Relaxed structures: WMoSe2Te2

In WMoSe2Te2, one Se atom in 8 (next to 3 W) was replaced by Br, Sb or I. All runs used one cell of 24 atoms, in which the atoms and the lattice relaxed.

Br substituting for Se (next to 3 W) in WMoSe2Te2 (P3m1), 1 in 8, relaxed in PBE+D3(BJ) (VASP):
{"group": "P3m1", "cell": {"a": 6.76, "c": 13.23}, "sites": [["Br", "1a", 0, 0, 0.8801], ["Mo", "1a", 0, 0, 0.2582], ["Mo", "3d", 0.0006, 0.5003, 0.2581], ["Se", "1c", "2/3", "1/3", 0.3805], ["Se", "3d", 0.1666, 0.3332, 0.3809], ["Se", "3d", 0.5009, 0.0018, 0.8801], ["Te", "1a", 0, 0, 0.6153], ["Te", "1c", "2/3", "1/3", 0.1158], ["Te", "3d", 0.1667, 0.3333, 0.1158], ["Te", "3d", 0.5, 0, 0.6091], ["W", "1c", "2/3", "1/3", 0.7546], ["W", "3d", 0.173, 0.3459, 0.7545]]}

Sb substituting for Se (next to 3 W) in WMoSe2Te2 (P3m1), 1 in 8, relaxed in PBE+D3(BJ) (VASP):
{"group": "P3m1", "cell": {"a": 6.826, "c": 13.026}, "sites": [["Mo", "1a", 0, 0, 0.2556], ["Mo", "3d", 0.5001, 0.0002, 0.2559], ["Sb", "1a", 0, 0, 0.8961], ["Se", "1c", "2/3", "1/3", 0.3789], ["Se", "3d", 0, 0.5, 0.8801], ["Se", "3d", 0.1665, 0.3331, 0.3792], ["Te", "1a", 0, 0, 0.6168], ["Te", "1c", "2/3", "1/3", 0.1122], ["Te", "3d", 0.1666, 0.3333, 0.1126], ["Te", "3d", 0.5011, 0.0022, 0.6107], ["W", "1c", "2/3", "1/3", 0.7567], ["W", "3d", 0.1704, 0.3409, 0.7561]]}

I substituting for Se (next to 3 W) in WMoSe2Te2 (P3m1), 1 in 8, relaxed in PBE+D3(BJ) (VASP):
{"group": "P3m1", "cell": {"a": 6.787, "c": 13.309}, "sites": [["I", "1a", 0, 0, 0.8885], ["Mo", "1a", 0, 0, 0.2587], ["Mo", "3d", 0.0002, 0.5001, 0.2593], ["Se", "1c", "2/3", "1/3", 0.3806], ["Se", "3d", 0.1664, 0.3328, 0.3809], ["Se", "3d", 0.5012, 0.0023, 0.8774], ["Te", "1a", 0, 0, 0.6169], ["Te", "1c", "2/3", "1/3", 0.1176], ["Te", "3d", 0.1674, 0.3347, 0.1183], ["Te", "3d", 0.5007, 0.0014, 0.6072], ["W", "1c", "2/3", "1/3", 0.7524], ["W", "3d", 0.1755, 0.351, 0.752]]}
